Relaxed structures: BaAl4

A uniaxial stress strained BaAl4 along [001]. Positive strain is tensile. The atoms and the rest of the lattice relaxed, so that the only stress is the imposed one.

BaAl4 (I4/mmm), relaxed in BLYP (SIESTA):
{"group": "I4/mmm", "cell": {"a": 4.711, "c": 11.52}, "sites": [["Al", "4d", 0, 0.5, 0.25], ["Al", "4e", 0, 0, 0.3804], ["Ba", "2a", 0, 0, 0]]}

BaAl4 (I4/mmm), -1.5% uniaxial strain along [001], relaxed in r2SCAN (VASP):
{"group": "I4/mmm", "cell": {"a": 4.579, "c": 11.163}, "sites": [["Al", "4d", 0, 0.5, 0.25], ["Al", "4e", 0, 0, 0.3803], ["Ba", "2a", 0, 0, 0]]}

BaAl4 (I4/mmm), -1.5% uniaxial strain along [001], relaxed in PBEsol (VASP):
{"group": "I4/mmm", "cell": {"a": 4.531, "c": 11.094}, "sites": [["Al", "4d", 0, 0.5, 0.25], ["Al", "4e", 0, 0, 0.3815], ["Ba", "2a", 0, 0, 0]]}

BaAl4 (I4/mmm), -1.5% uniaxial strain along [001], relaxed in BLYP (SIESTA):
{"group": "I4/mmm", "cell": {"a": 4.729, "c": 11.348}, "sites": [["Al", "4d", 0, 0.5, 0.25], ["Al", "4e", 0, 0, 0.3801], ["Ba", "2a", 0, 0, 0]]}

BaAl4 (I4/mmm), -0.75% uniaxial strain along [001], relaxed in r2SCAN (VASP):
{"group": "I4/mmm", "cell": {"a": 4.569, "c": 11.248}, "sites": [["Al", "4d", 0, 0.5, 0.25], ["Al", "4e", 0, 0, 0.3805], ["Ba", "2a", 0, 0, 0]]}

BaAl4 (I4/mmm), -0.75% uniaxial strain along [001], relaxed in PBEsol (VASP):
{"group": "I4/mmm", "cell": {"a": 4.52, "c": 11.178}, "sites": [["Al", "4d", 0, 0.5, 0.25], ["Al", "4e", 0, 0, 0.3817], ["Ba", "2a", 0, 0, 0]]}

BaAl4 (I4/mmm), -0.75% uniaxial strain along [001], relaxed in BLYP (SIESTA):
{"group": "I4/mmm", "cell": {"a": 4.719, "c": 11.434}, "sites": [["Al", "4d", 0, 0.5, 0.25], ["Al", "4e", 0, 0, 0.3803], ["Ba", "2a", 0, 0, 0]]}

BaAl4 (I4/mmm), +0.75% uniaxial strain along [001], relaxed in r2SCAN (VASP):
{"group": "I4/mmm", "cell": {"a": 4.55, "c": 11.418}, "sites": [["Al", "4d", 0, 0.5, 0.25], ["Al", "4e", 0, 0, 0.3806], ["Ba", "2a", 0, 0, 0]]}

BaAl4 (I4/mmm), +0.75% uniaxial strain along [001], relaxed in PBEsol (VASP):
{"group": "I4/mmm", "cell": {"a": 4.5, "c": 11.347}, "sites": [["Al", "4d", 0, 0.5, 0.25], ["Al", "4e", 0, 0, 0.382], ["Ba", "2a", 0, 0, 0]]}

BaAl4 (I4/mmm), +0.75% uniaxial strain along [001], relaxed in BLYP (SIESTA):
{"group": "I4/mmm", "cell": {"a": 4.703, "c": 11.607}, "sites": [["Al", "4d", 0, 0.5, 0.25], ["Al", "4e", 0, 0, 0.3804], ["Ba", "2a", 0, 0, 0]]}

BaAl4 (I4/mmm), +1.5% uniaxial strain along [001], relaxed in r2SCAN (VASP):
{"group": "I4/mmm", "cell": {"a": 4.541, "c": 11.503}, "sites": [["Al", "4d", 0, 0.5, 0.25], ["Al", "4e", 0, 0, 0.3806], ["Ba", "2a", 0, 0, 0]]}

BaAl4 (I4/mmm), +1.5% uniaxial strain along [001], relaxed in PBEsol (VASP):
{"group": "I4/mmm", "cell": {"a": 4.49, "c": 11.432}, "sites": [["Al", "4d", 0, 0.5, 0.25], ["Al", "4e", 0, 0, 0.3821], ["Ba", "2a", 0, 0, 0]]}

BaAl4 (I4/mmm), +1.5% uniaxial strain along [001], relaxed in BLYP (SIESTA):
{"group": "I4/mmm", "cell": {"a": 4.695, "c": 11.693}, "sites": [["Al", "4d", 0, 0.5, 0.25], ["Al", "4e", 0, 0, 0.3803], ["Ba", "2a", 0, 0, 0]]}

BaAl4 (I4/mmm), +1.5% uniaxial strain along [001], other dimensions held, relaxed in r2SCAN (VASP):
{"group": "I4/mmm", "cell": {"a": 4.559, "c": 11.503}, "sites": [["Al", "4d", 0, 0.5, 0.25], ["Al", "4e", 0, 0, 0.3804], ["Ba", "2a", 0, 0, 0]]}

BaAl4 (I4/mmm), +1.5% uniaxial strain along [001], other dimensions held, relaxed in PBEsol (VASP):
{"group": "I4/mmm", "cell": {"a": 4.51, "c": 11.432}, "sites": [["Al", "4d", 0, 0.5, 0.25], ["Al", "4e", 0, 0, 0.3819], ["Ba", "2a", 0, 0, 0]]}

BaAl4 (I4/mmm), +1.5% uniaxial strain along [001], other dimensions held, relaxed in BLYP (SIESTA):
{"group": "I4/mmm", "cell": {"a": 4.711, "c": 11.693}, "sites": [["Al", "4d", 0, 0.5, 0.25], ["Al", "4e", 0, 0, 0.3802], ["Ba", "2a", 0, 0, 0]]}
